Relaxed structures: MgTa2O6

In MgTa2O6, one Mg atom in 4 was replaced by Cu or Ag. All runs used one cell of 36 atoms, in which the atoms and the lattice relaxed.

Cu substituting for Mg in MgTa2O6 (P42/mnm), 1 in 4, spin-polarized, relaxed in r2SCAN:
{"group": "C2/m", "cell": {"a": 19.491, "b": 6.667, "c": 6.697, "beta": 109.48}, "sites": [["Cu", "2d", 0, 0.5, 0.5], ["Mg", "2a", 0, 0, 0], ["Mg", "4i", 0.2498, 0.5, 0.2527], ["O", "4g", 0, 0.3103, 0], ["O", "4h", 0, 0.1908, 0.5], ["O", "4i", 0.0836, 0.5, 0.3944], ["O", "4i", 0.0867, 0, 0.2911], ["O", "4i", 0.0889, 0, 0.8881], ["O", "4i", 0.0932, 0.5, 0.8118], ["O", "4i", 0.2497, 0, 0.0585], ["O", "4i", 0.2498, 0.5, 0.563], ["O", "8j", 0.1621, 0.2022, 0.6602], ["O", "8j", 0.1622, 0.2978, 0.174], ["Ta", "4i", 0.0836, 0.5, 0.0956], ["Ta", "4i", 0.0841, 0, 0.5879], ["Ta", "4i", 0.166, 0, 0.1726], ["Ta", "4i", 0.1661, 0.5, 0.6755]]}

Cu substituting for Mg in MgTa2O6 (P42/mnm), 1 in 4, spin-polarized, relaxed in PBEsol:
{"group": "C2/m", "cell": {"a": 19.452, "b": 6.67, "c": 6.702, "beta": 109.57}, "sites": [["Cu", "2d", 0, 0.5, 0.5], ["Mg", "2a", 0, 0, 0], ["Mg", "4i", 0.2498, 0.5, 0.2525], ["O", "4g", 0, 0.31, 0], ["O", "4h", 0, 0.1914, 0.5], ["O", "4i", 0.0835, 0.5, 0.3933], ["O", "4i", 0.0869, 0, 0.2914], ["O", "4i", 0.0892, 0, 0.8877], ["O", "4i", 0.0929, 0.5, 0.8111], ["O", "4i", 0.2496, 0.5, 0.5627], ["O", "4i", 0.2499, 0, 0.0588], ["O", "8j", 0.162, 0.2025, 0.6599], ["O", "8j", 0.1621, 0.2976, 0.1738], ["Ta", "4i", 0.0835, 0.5, 0.0946], ["Ta", "4i", 0.0841, 0, 0.5867], ["Ta", "4i", 0.1657, 0.5, 0.6737], ["Ta", "4i", 0.1662, 0, 0.1714]]}

Ag substituting for Mg in MgTa2O6 (P42/mnm), 1 in 4, spin-polarized, relaxed in r2SCAN:
{"group": "Immm", "cell": {"a": 6.69, "b": 6.741, "c": 18.564}, "sites": [["Ag", "2a", 0, 0, 0], ["Mg", "2c", 0, 0, 0.5], ["Mg", "4j", 0, 0.5, 0.2488], ["O", "4e", 0.185, 0.5, 0.5], ["O", "4f", 0.1876, 0.5, 0], ["O", "8l", 0, 0.1883, 0.2519], ["O", "8l", 0, 0.2035, 0.4126], ["O", "8l", 0, 0.2123, 0.0971], ["O", "8m", 0.2014, 0.5, 0.3377], ["O", "8m", 0.2045, 0.5, 0.1625], ["Ta", "4i", 0, 0, 0.1696], ["Ta", "4i", 0, 0, 0.3355], ["Ta", "4j", 0, 0.5, 0.0843], ["Ta", "4j", 0, 0.5, 0.4138]]}

Ag substituting for Mg in MgTa2O6 (P42/mnm), 1 in 4, spin-polarized, relaxed in PBEsol (doubtful):
{"group": "Immm", "cell": {"a": 6.688, "b": 6.749, "c": 18.515}, "sites": [["Ag", "2a", 0, 0, 0], ["Mg", "2c", 0, 0, 0.5], ["Mg", "4j", 0, 0.5, 0.2486], ["O", "4e", 0.1848, 0.5, 0.5], ["O", "4f", 0.1881, 0.5, 0], ["O", "8l", 0, 0.1883, 0.2517], ["O", "8l", 0, 0.2039, 0.4123], ["O", "8l", 0, 0.2126, 0.0969], ["O", "8m", 0.2017, 0.5, 0.3376], ["O", "8m", 0.2046, 0.5, 0.1623], ["Ta", "4i", 0, 0, 0.1692], ["Ta", "4i", 0, 0, 0.3353], ["Ta", "4j", 0, 0.5, 0.0841], ["Ta", "4j", 0, 0.5, 0.4136]]}
